Relaxed structures: Hg5SSeTe3

In Hg5SSeTe3, one Te atom in 9 (site 3 of 3) was replaced by Cl, As or Bi. All runs used one cell of 30 atoms, in which the atoms and the lattice relaxed.

Hg5SSeTe3 (Cm), relaxed in PBEsol (VASP):
{"group": "Cm", "cell": {"a": 7.741, "b": 4.468, "c": 18.455, "beta": 98.12}, "sites": [["Hg", "2a", 0.0006, 0, 0.0018], ["Hg", "2a", 0.0965, 0.5, 0.7902], ["Hg", "2a", 0.2058, 0, 0.6152], ["Hg", "2a", 0.3008, 0.5, 0.404], ["Hg", "2a", 0.3974, 0, 0.1912], ["S", "2a", 0.2511, 0, 0.7541], ["Se", "2a", 0.049, 0, 0.1467], ["Te", "2a", 0.1481, 0.5, 0.9446], ["Te", "2a", 0.3527, 0.5, 0.5567], ["Te", "2a", 0.4479, 0, 0.3456]]}

Cl substituting for Te (site 3 of 3) in Hg5SSeTe3 (Cm), 1 in 9, spin-polarized, relaxed in PBEsol (VASP):
30
Lattice="6.7007 -3.8687 -0.002 0 -7.7372 -0.001 2.2377 -1.2919 -18.3269" pbc="T T T"
Cl 4.47 -2.581 -17.609
Te 2.24 -6.45 -17.249
Te 6.706 -6.452 -17.25
Hg 2.234 -6.447 -14.356
Hg 6.701 -6.449 -14.357
Hg 4.469 -2.58 -14.11
S 4.468 -7.756 -13.828
S 2.25 -3.86 -13.827
S 6.688 -3.861 -13.829
Hg 4.463 -7.732 -11.258
Hg 2.227 -3.867 -11.257
Hg 6.71 -3.874 -11.258
Te 6.699 -9.028 -10.213
Te 4.467 -5.156 -10.212
Te 2.236 -1.291 -10.195
Hg 6.707 -9.028 -7.418
Hg 4.471 -5.163 -7.417
Hg 2.236 -1.291 -7.394
Te 4.476 -2.584 -6.352
Te 6.701 -6.453 -6.346
Te 2.239 -6.445 -6.345
Hg 6.643 -6.48 -3.529
Hg 2.233 -6.382 -3.528
Hg 4.525 -2.613 -3.535
Se 4.423 -7.765 -2.726
Se 6.746 -3.895 -2.725
Se 2.236 -3.816 -2.725
Hg 4.58 -7.675 -0.118
Hg 2.236 -3.997 -0.117
Hg 6.593 -3.807 -0.114

As substituting for Te (site 3 of 3) in Hg5SSeTe3 (Cm), 1 in 9, relaxed in PBEsol (VASP):
30
Lattice="6.6544 -3.8419 -0.0332 -0.002 -7.6872 -0.0166 2.286 -1.3198 -18.2383" pbc="T T T"
Hg 6.536 -9.098 -18.203
Hg 4.491 -4.956 -18.186
Hg 2.419 -1.397 -18.16
Te 2.278 -6.435 -17.297
Te 6.71 -6.443 -17.313
As 4.49 -2.592 -17.245
Hg 4.494 -2.595 -14.666
Hg 2.276 -6.439 -14.481
Hg 6.712 -6.439 -14.497
S 4.491 -7.712 -13.814
S 2.268 -3.879 -13.797
S 6.714 -3.877 -13.817
Hg 4.459 -7.71 -11.307
Hg 2.25 -3.852 -11.29
Hg 6.675 -3.854 -11.311
Te 6.691 -8.986 -10.193
Te 4.472 -5.147 -10.176
Te 2.249 -1.298 -10.155
Hg 6.679 -8.986 -7.413
Hg 4.465 -5.137 -7.396
Hg 2.244 -1.295 -7.371
Te 2.252 -6.422 -6.291
Te 6.685 -6.426 -6.307
Te 4.47 -2.581 -6.288
Hg 6.694 -6.408 -3.463
Hg 2.24 -6.438 -3.446
Hg 4.444 -2.566 -3.442
Se 4.471 -7.696 -2.648
Se 2.244 -3.869 -2.631
Se 6.676 -3.854 -2.647

Bi substituting for Te (site 3 of 3) in Hg5SSeTe3 (Cm), 1 in 9, spin-polarized, relaxed in PBEsol (VASP):
30
Lattice="6.6837 -3.8589 -0.005 -0.0098 -7.7346 -0.0025 2.2382 -1.2922 -18.4122" pbc="T T T"
Te 2.223 -6.458 -17.37
Te 6.694 -6.431 -17.373
Bi 4.456 -2.573 -17.426
Hg 4.47 -2.581 -14.63
Hg 2.233 -6.449 -14.51
Hg 6.692 -6.444 -14.512
S 6.726 -3.883 -13.85
S 4.462 -7.693 -13.849
S 2.2 -3.894 -13.846
Hg 4.455 -7.706 -11.332
Hg 2.208 -3.881 -11.33
Hg 6.687 -3.861 -11.334
Te 6.668 -9.025 -10.224
Te 4.456 -5.138 -10.221
Te 2.242 -1.295 -10.248
Hg 2.242 -1.295 -7.471
Hg 6.681 -9.022 -7.436
Hg 4.461 -5.15 -7.433
Te 2.233 -6.46 -6.374
Te 6.701 -6.439 -6.376
Te 4.46 -2.575 -6.356
Hg 2.235 -6.471 -3.541
Hg 6.712 -6.435 -3.543
Hg 4.43 -2.558 -3.519
Se 4.481 -7.718 -2.72
Se 2.231 -3.897 -2.717
Se 6.675 -3.854 -2.741
Hg 4.444 -7.71 -0.053
Hg 2.205 -3.869 -0.051
Hg 6.657 -3.844 -0.089
